Relaxed structures: Hf2ZrNbS8

In Hf2ZrNbS8, one S atom in 24 (site 1 of 8) was replaced by N, P or As. All runs used one cell of 36 atoms, in which the atoms and the lattice relaxed.

Hf2ZrNbS8 (P3m1), relaxed in r2SCAN+D3(BJ):
{"group": "P3m1", "cell": {"a": 3.58, "c": 23.447}, "sites": [["Hf", "1a", 0, 0, 0.248], ["Hf", "1a", 0, 0, 0.5001], ["Nb", "1a", 0, 0, 0.9999], ["S", "1b", "1/3", "2/3", 0.1858], ["S", "1b", "1/3", "2/3", 0.4379], ["S", "1b", "1/3", "2/3", 0.6888], ["S", "1b", "1/3", "2/3", 0.9387], ["S", "1c", "2/3", "1/3", 0.0611], ["S", "1c", "2/3", "1/3", 0.3102], ["S", "1c", "2/3", "1/3", 0.5622], ["S", "1c", "2/3", "1/3", 0.8153], ["Zr", "1a", 0, 0, 0.752]]}

Hf2ZrNbS8 (P3m1), relaxed in rVV10:
{"group": "P3m1", "cell": {"a": 3.618, "c": 23.408}, "sites": [["Hf", "1a", 0, 0, 0.5001], ["Hf", "1a", 0, 0, 0.7516], ["Nb", "1a", 0, 0, 0], ["S", "1b", "1/3", "2/3", 0.0622], ["S", "1b", "1/3", "2/3", 0.3124], ["S", "1b", "1/3", "2/3", 0.5632], ["S", "1b", "1/3", "2/3", 0.8148], ["S", "1c", "2/3", "1/3", 0.1842], ["S", "1c", "2/3", "1/3", 0.437], ["S", "1c", "2/3", "1/3", 0.6886], ["S", "1c", "2/3", "1/3", 0.9377], ["Zr", "1a", 0, 0, 0.2483]]}

Hf2ZrNbS8 (P3m1), relaxed in HSE06+D3(BJ):
{"group": "P3m1", "cell": {"a": 3.531, "c": 22.661}, "sites": [["Hf", "1a", 0, 0, 0.2477], ["Hf", "1a", 0, 0, 0.5003], ["Nb", "1a", 0, 0, 0.9997], ["S", "1b", "1/3", "2/3", 0.1827], ["S", "1b", "1/3", "2/3", 0.4354], ["S", "1b", "1/3", "2/3", 0.6866], ["S", "1b", "1/3", "2/3", 0.9362], ["S", "1c", "2/3", "1/3", 0.0632], ["S", "1c", "2/3", "1/3", 0.3127], ["S", "1c", "2/3", "1/3", 0.5653], ["S", "1c", "2/3", "1/3", 0.8179], ["Zr", "1a", 0, 0, 0.7522]]}

N substituting for S (site 1 of 8) in Hf2ZrNbS8 (P3m1), 1 in 24, relaxed in r2SCAN+D3(BJ):
{"group": "P31m", "cell": {"a": 6.173, "c": 23.199}, "sites": [["Hf", "3c", 0, 0.3063, 0.2422], ["Hf", "3c", 0, 0.3333, 0.4978], ["N", "1a", 0, 0, 0.2092], ["Nb", "3c", 0, 0.3257, 0.0029], ["S", "1a", 0, 0, 0.435], ["S", "1a", 0, 0, 0.6883], ["S", "1a", 0, 0, 0.9394], ["S", "2b", "1/3", "2/3", 0.1807], ["S", "2b", "1/3", "2/3", 0.4352], ["S", "2b", "1/3", "2/3", 0.6883], ["S", "2b", "1/3", "2/3", 0.9414], ["S", "3c", 0, 0.6524, 0.3076], ["S", "3c", 0, 0.6652, 0.0647], ["S", "3c", 0, 0.6666, 0.8167], ["S", "3c", 0, 0.6667, 0.5614], ["Zr", "3c", 0, 0.3333, 0.7521]]}

N substituting for S (site 1 of 8) in Hf2ZrNbS8 (P3m1), 1 in 24, relaxed in rVV10:
{"group": "P31m", "cell": {"a": 6.24, "c": 23.198}, "sites": [["Hf", "3c", 0, 0.3065, 0.243], ["Hf", "3c", 0, 0.3333, 0.4977], ["N", "1a", 0, 0, 0.2095], ["Nb", "3c", 0, 0.3264, 0.0027], ["S", "1a", 0, 0, 0.434], ["S", "1a", 0, 0, 0.6871], ["S", "1a", 0, 0, 0.9383], ["S", "2b", "1/3", "2/3", 0.1809], ["S", "2b", "1/3", "2/3", 0.4343], ["S", "2b", "1/3", "2/3", 0.6871], ["S", "2b", "1/3", "2/3", 0.9402], ["S", "3c", 0, 0.6526, 0.3093], ["S", "3c", 0, 0.6656, 0.0655], ["S", "3c", 0, 0.6666, 0.8169], ["S", "3c", 0, 0.6667, 0.5621], ["Zr", "3c", 0, 0.3333, 0.7516]]}

N substituting for S (site 1 of 8) in Hf2ZrNbS8 (P3m1), 1 in 24, relaxed in HSE06+D3(BJ):
{"group": "P31m", "cell": {"a": 6.091, "c": 22.415}, "sites": [["Hf", "3c", 0, 0.3073, 0.2418], ["Hf", "3c", 0, 0.3333, 0.4982], ["N", "1a", 0, 0, 0.2065], ["Nb", "3c", 0, 0.3245, 0.0027], ["S", "1a", 0, 0, 0.4326], ["S", "1a", 0, 0, 0.6863], ["S", "1a", 0, 0, 0.9365], ["S", "2b", "1/3", "2/3", 0.1773], ["S", "2b", "1/3", "2/3", 0.4329], ["S", "2b", "1/3", "2/3", 0.6863], ["S", "2b", "1/3", "2/3", 0.9389], ["S", "3c", 0, 0.6524, 0.3097], ["S", "3c", 0, 0.6643, 0.0667], ["S", "3c", 0, 0.6666, 0.8196], ["S", "3c", 0, 0.6667, 0.5647], ["Zr", "3c", 0, 0.3333, 0.7524]]}

P substituting for S (site 1 of 8) in Hf2ZrNbS8 (P3m1), 1 in 24, relaxed in r2SCAN+D3(BJ):
{"group": "P31m", "cell": {"a": 6.202, "c": 23.205}, "sites": [["Hf", "3c", 0, 0.3301, 0.245], ["Hf", "3c", 0, "1/3", 0.4988], ["Nb", "3c", 0, 0.3497, 0.0033], ["P", "1a", 0, 0, 0.1786], ["S", "1a", 0, 0, 0.4363], ["S", "1a", 0, 0, 0.6894], ["S", "1a", 0, 0, 0.9444], ["S", "2b", "1/3", "2/3", 0.1823], ["S", "2b", "1/3", "2/3", 0.4363], ["S", "2b", "1/3", "2/3", 0.6894], ["S", "2b", "1/3", "2/3", 0.9402], ["S", "3c", 0, 0.6664, 0.3081], ["S", "3c", 0, 0.6667, 0.5619], ["S", "3c", 0, 0.6668, 0.8171], ["S", "3c", 0, 0.6745, 0.0645], ["Zr", "3c", 0, 0.3333, 0.753]]}

P substituting for S (site 1 of 8) in Hf2ZrNbS8 (P3m1), 1 in 24, relaxed in rVV10:
{"group": "P31m", "cell": {"a": 6.268, "c": 23.233}, "sites": [["Hf", "3c", 0, 0.3297, 0.2462], ["Hf", "3c", 0, 0.3333, 0.499], ["Nb", "3c", 0, 0.3489, 0.0025], ["P", "1a", 0, 0, 0.1792], ["S", "1a", 0, 0, 0.4356], ["S", "1a", 0, 0, 0.6881], ["S", "1a", 0, 0, 0.9426], ["S", "2b", "1/3", "2/3", 0.1827], ["S", "2b", "1/3", "2/3", 0.4357], ["S", "2b", "1/3", "2/3", 0.6881], ["S", "2b", "1/3", "2/3", 0.9385], ["S", "3c", 0, 0.666, 0.3102], ["S", "3c", 0, 0.6667, 0.5628], ["S", "3c", 0, 0.6668, 0.8171], ["S", "3c", 0, 0.6736, 0.0647], ["Zr", "3c", 0, 0.3334, 0.7524]]}

P substituting for S (site 1 of 8) in Hf2ZrNbS8 (P3m1), 1 in 24, relaxed in HSE06+D3(BJ):
{"group": "P31m", "cell": {"a": 6.116, "c": 22.38}, "sites": [["Hf", "3c", 0, 0.3307, 0.244], ["Hf", "3c", 0, 0.3333, 0.4988], ["Nb", "3c", 0, 0.352, 0.004], ["P", "1a", 0, 0, 0.1737], ["S", "1a", 0, 0, 0.4332], ["S", "1a", 0, 0, 0.6875], ["S", "1a", 0, 0, 0.9429], ["S", "2b", "1/3", "2/3", 0.1786], ["S", "2b", "1/3", "2/3", 0.4333], ["S", "2b", "1/3", "2/3", 0.6874], ["S", "2b", "1/3", "2/3", 0.938], ["S", "3c", 0, 0.6667, 0.5648], ["S", "3c", 0, 0.6668, 0.3099], ["S", "3c", 0, 0.6668, 0.8203], ["S", "3c", 0, 0.6807, 0.0674], ["Zr", "3c", 0, 0.3334, 0.7536]]}

As substituting for S (site 1 of 8) in Hf2ZrNbS8 (P3m1), 1 in 24, relaxed in r2SCAN+D3(BJ):
{"group": "P31m", "cell": {"a": 6.208, "c": 23.259}, "sites": [["As", "1a", 0, 0, 0.1744], ["Hf", "3c", 0, 0.3333, 0.4994], ["Hf", "3c", 0, 0.3341, 0.2463], ["Nb", "3c", 0, 0.3522, 0.0025], ["S", "1a", 0, 0, 0.4369], ["S", "1a", 0, 0, 0.6895], ["S", "1a", 0, 0, 0.9443], ["S", "2b", "1/3", "2/3", 0.1833], ["S", "2b", "1/3", "2/3", 0.4369], ["S", "2b", "1/3", "2/3", 0.6894], ["S", "2b", "1/3", "2/3", 0.9394], ["S", "3c", 0, 0.6667, 0.5621], ["S", "3c", 0, 0.6668, 0.8168], ["S", "3c", 0, 0.6682, 0.3088], ["S", "3c", 0, 0.676, 0.0634], ["Zr", "3c", 0, 0.3334, 0.7529]]}

As substituting for S (site 1 of 8) in Hf2ZrNbS8 (P3m1), 1 in 24, relaxed in rVV10:
{"group": "P31m", "cell": {"a": 6.273, "c": 23.308}, "sites": [["As", "1a", 0, 0, 0.1744], ["Hf", "3c", 0, 0.3333, 0.4997], ["Hf", "3c", 0, 0.3342, 0.2479], ["Nb", "3c", 0, 0.3523, 0.0014], ["S", "1a", 0, 0, 0.4365], ["S", "1a", 0, 0, 0.6882], ["S", "1a", 0, 0, 0.9426], ["S", "2b", "1/3", "2/3", 0.184], ["S", "2b", "1/3", "2/3", 0.4365], ["S", "2b", "1/3", "2/3", 0.6882], ["S", "2b", "1/3", "2/3", 0.9374], ["S", "3c", 0, 0.6667, 0.5631], ["S", "3c", 0, 0.6668, 0.8166], ["S", "3c", 0, 0.668, 0.311], ["S", "3c", 0, 0.6752, 0.0633], ["Zr", "3c", 0, 0.3334, 0.7522]]}

As substituting for S (site 1 of 8) in Hf2ZrNbS8 (P3m1), 1 in 24, relaxed in HSE06+D3(BJ):
{"group": "P31m", "cell": {"a": 6.121, "c": 22.45}, "sites": [["As", "1a", 0, 0, 0.17], ["Hf", "3c", 0, 0.3334, 0.4994], ["Hf", "3c", 0, 0.3346, 0.2456], ["Nb", "3c", 0, 0.3541, 0.0029], ["S", "1a", 0, 0, 0.434], ["S", "1a", 0, 0, 0.6874], ["S", "1a", 0, 0, 0.9426], ["S", "2b", "1/3", "2/3", 0.1799], ["S", "2b", "1/3", "2/3", 0.434], ["S", "2b", "1/3", "2/3", 0.6874], ["S", "2b", "1/3", "2/3", 0.937], ["S", "3c", 0, 0.6667, 0.565], ["S", "3c", 0, 0.6669, 0.8197], ["S", "3c", 0, 0.6686, 0.3109], ["S", "3c", 0, 0.6819, 0.0661], ["Zr", "3c", 0, 0.3334, 0.7534]]}
